Relaxed structures: In5AsSb4

In In5AsSb4, every As atom was replaced by N or P. Each began in the structure of In5AsSb4, and the atoms and the lattice relaxed within its symmetry.

In5AsSb4 (Cmmm), unstable to distortion according to a learned potential, relaxed in PBEsol (VASP):
{"group": "Cmmm", "cell": {"a": 5.412, "b": 23.832, "c": 4.044}, "sites": [["As", "2d", 0, 0, 0.5], ["In", "2b", 0, 0.5, 0], ["In", "4i", 0, 0.0835, 0], ["In", "4i", 0, 0.2838, 0], ["Sb", "4j", 0, 0.1805, 0.5], ["Sb", "4j", 0, 0.3814, 0.5]]}

In5NSb4 (Cmmm), unstable to distortion according to a learned potential, relaxed in PBEsol (VASP):
{"group": "Cmmm", "cell": {"a": 5.87, "b": 26.331, "c": 3.206}, "sites": [["In", "2b", 0, 0.5, 0], ["In", "4i", 0, 0.0593, 0], ["In", "4i", 0, 0.272, 0], ["N", "2d", 0, 0, 0.5], ["Sb", "4j", 0, 0.16, 0.5], ["Sb", "4j", 0, 0.3803, 0.5]]}

In5PSb4 (Cmmm), unstable to distortion according to a learned potential, relaxed in PBEsol (VASP):
{"group": "Cmmm", "cell": {"a": 5.486, "b": 23.484, "c": 3.996}, "sites": [["In", "2b", 0, 0.5, 0], ["In", "4i", 0, 0.0792, 0], ["In", "4i", 0, 0.2819, 0], ["P", "2d", 0, 0, 0.5], ["Sb", "4j", 0, 0.1779, 0.5], ["Sb", "4j", 0, 0.3805, 0.5]]}
